Computed properties of Lu3InAl4O12 (R3)

Lu3InAl4O12 was built from LuAlO3 (R3c; itself made from Al2O3 by substitution) by replacing 25% of the Lu by In in an ordered pattern.

VASP relaxed the cell in r2SCAN, with PBE PAW potentials (O, Al, In_d, Lu), a 520 eV cutoff, Gaussian smearing of 0.02 eV. That geometry also served for the hybrid HSE06@PBE (GPAW). A copy was also relaxed with PBEsol (VASP).

Computing times, on virtual CPUs of a shared Intel Xeon server
Method | k-points | One run
r2SCAN (VASP) | 5×5×5 | not given
r2SCAN (GPAW) | 5×5×5 | 35 min on 8 CPUs
PBEsol (VASP) | 5×5×5 | not given
mBJ (VASP) | 5×5×5 | not given
HSE06@PBE (GPAW) | 3×3×3 | 16 min on 6 CPUs
One run is the wall time to compute the 20-atom cell from scratch, at fixed geometry with those k-points, plus any analysis of its bands, orbitals and charges, which differs between methods.

data_Lu3InAl4O12
_symmetry_space_group_name_H-M 'R3'
_symmetry_Int_Tables_number 146
_cell_length_a 5.204
_cell_length_b 5.204
_cell_length_c 25.738
_cell_angle_alpha 90
_cell_angle_beta 90
_cell_angle_gamma 120
loop_
_atom_site_label
_atom_site_fract_x
_atom_site_fract_y
_atom_site_fract_z
O1 0.0124 0.421 0.2958
O2 0.0805 0.3296 0.131
O3 0.3402 0.251 0.2138
O4 0.0086 0.6041 0.0463
Al1 0 0 0.1758
Al2 0 0 0.6745
Al3 0 0 0.4251
Al4 0 0 0.9264
In1 0 0 0.0622
Lu1 0 0 0.5581
Lu2 0 0 0.3068
Lu3 0 0 0.8105

At 0 K, the machine-learned potential SevenNet-l3i5 finds no imaginary vibration in a supercell of 80 atoms. Its r2SCAN energy of mixing from LuAlO3 and InAlO3 in the R3c structure is +7 meV/atom.

Property | Method and value
Band gap (eV) | r2SCAN gives 3.90, HSE06@PBE gives 5.02, PBEsol gives 3.23
Formation energy (eV/atom) | r2SCAN gives −3.342, PBEsol gives −3.113
Volume per atom (Å³) | r2SCAN gives 10.06, PBEsol gives 10.08
Harmonic-mean electron mass (m_e) | r2SCAN gives 0.486, PBEsol gives 0.439

In r2SCAN the gap is indirect; the valence edge is mainly O p; the conduction edge is mainly In s and O p.